Tetragonal CaTiIrAl from first principles

This crystal was built from MgTiIrAl (F-43m) by replacing Mg by Ca, then rearranging the Al and Ti atoms into a pattern of space group P4/nmm.

r2SCAN: meta-GGA DFT (VASP), gave the structure
HSE06: hybrid DFT (VASP), at the r2SCAN geometry
PBEsol: plane-wave DFT (VASP), relaxed for itself
PET-OMat-S: machine-learned potential, relaxed for itself

Computing times, on virtual CPUs of a shared AMD EPYC server
Method | k-points | One run
r2SCAN (VASP) | 8×8×6 | not given
r2SCAN (GPAW) | 8×8×6 | 2.6 min on 8 CPUs
PBEsol (VASP) | 8×8×6 | not given
LAK (VASP) | 8×8×6 | not given
SCAN+rVV10 (VASP) | 8×8×6 | not given
HSE06 (VASP) | 8×8×6 | not given
PET-OMat-S | n/a | under 1 s on 1 CPU
One run is the wall time to compute the 8-atom cell from scratch, at fixed geometry with those k-points, plus any analysis of its bands, orbitals and charges, which differs between methods. HSE06 (VASP) takes its exact exchange from every second k-point along each axis.

HSE06 tends to make a metal's bands too wide and its moments too large, so a GGA is often nearer to measurement. The density of states is a broadened average over interpolated bands, and can be 20% or more from the value at the Fermi level itself. A review of the runs doubts the density of states, as the average over energy may be far from the value at the Fermi level itself, and can even change the other way.

Formation energy (eV/atom): r2SCAN gives −0.394, PBEsol gives −0.334, PET-OMat-S gives −0.321
Volume per atom (Å³): r2SCAN gives 17.33, PBEsol gives 16.97, PET-OMat-S gives 17.50
Density of states at E_F (states/eV per atom): r2SCAN gives 0.20, HSE06 gives 0.08, PBEsol gives 0.32
Highest phonon at Γ (cm⁻¹): PBEsol gives 346, PET-OMat-S gives 340

It has no band gap in r2SCAN. It has none in HSE06 either.

At 0 K, PBEsol finds no imaginary vibration at the zone centre, though PET-OMat-S finds it unstable, with imaginary vibration at the zone centre (down to 45i cm⁻¹).

The crystal is tetragonal (P4/nmm). Its primitive cell in POSCAR format:
CaTiIrAl
1.0
0 -3.2725 3.2725
0 3.2725 3.2725
-6.4743 0 0
Ca Al Ti Ir
2 2 2 2
Direct
0 0 0.0116
0.5 0.5 0.4884
0 0.5 0.25
0.5 0 0.25
0.5 0 0.75
0 0.5 0.75
0 0 0.5299
0.5 0.5 0.9701